Computed properties of LuSc2F9 (R-3)

LuSc2F9 was derived from LuF3 (R-3c; itself a constructed crystal) by relaxing it anew from a structure of space group P-3m1, then replacing 66.7% of the Lu by Sc in an ordered pattern.

Our DFT code relaxed the cell in r2SCAN, with our DFT code's soft PAW datasets, plane waves to 500 eV, Gaussian smearing of 0.02 eV. That geometry also served for the hybrid HSE06 (VASP). A copy was also relaxed with PBEsol (our DFT code).

Computing times, on virtual CPUs of a shared Intel Xeon server
Method | k-points | One run
r2SCAN (our DFT code) | 5×5×5 | 85 s on 1 CPU
PBEsol (our DFT code) | 5×5×5 | 32 s on 1 CPU
B1WC (VASP) | 3×3×3 | not given
HSE06 (VASP) | 3×3×3 | not given
HSE06+BSE (VASP) | 4×4×4 | not given
One run is the wall time to compute the 12-atom cell from scratch, at fixed geometry with those k-points, plus any analysis of its bands, orbitals and charges, which differs between methods. The time of a method with +BSE in its name includes its semilocal bands and screening, but not the run whose gap it borrows.

A machine-learned potential finds that this structure, once disturbed, distorts and gains at least 42 meV per atom.

{"space_group": "R-3 (No. 148, hexagonal axes)", "abc_angstrom": [6.522, 6.522, 12.334], "angles": [90, 90, 120], "sites": [["F", "3a", 0, 0, 0], ["F", "6c", 0, 0, 0.3251], ["F", "18f", 0.3467, 0.0107, 0.2043], ["Sc", "6c", 0, 0, 0.1635], ["Lu", "3b", 0, 0, 0.5]]}

Lu has 8 F at 2.16 to 2.25 Å; Sc has 8 F at 1.99 to 2.28 Å.

Property | r2SCAN | HSE06 | PBEsol
Band gap (eV) | 5.99 | 8.37 | 5.60
Formation energy (eV/atom) | −4.220 | n/a | −3.905
Volume per atom (Å³) | 12.62 | n/a | 12.58
Mean static permittivity | 22.0 | n/a | 35.1
Bulk modulus (GPa) | n/a | n/a | 79
Harmonic-mean hole mass (m_e) | n/a | n/a | 3.63

In r2SCAN the gap is indirect; the valence edge is mainly Lu f and F p; the conduction edge is mainly Sc d.

At 0 K, r2SCAN finds no imaginary vibration at the zone centre.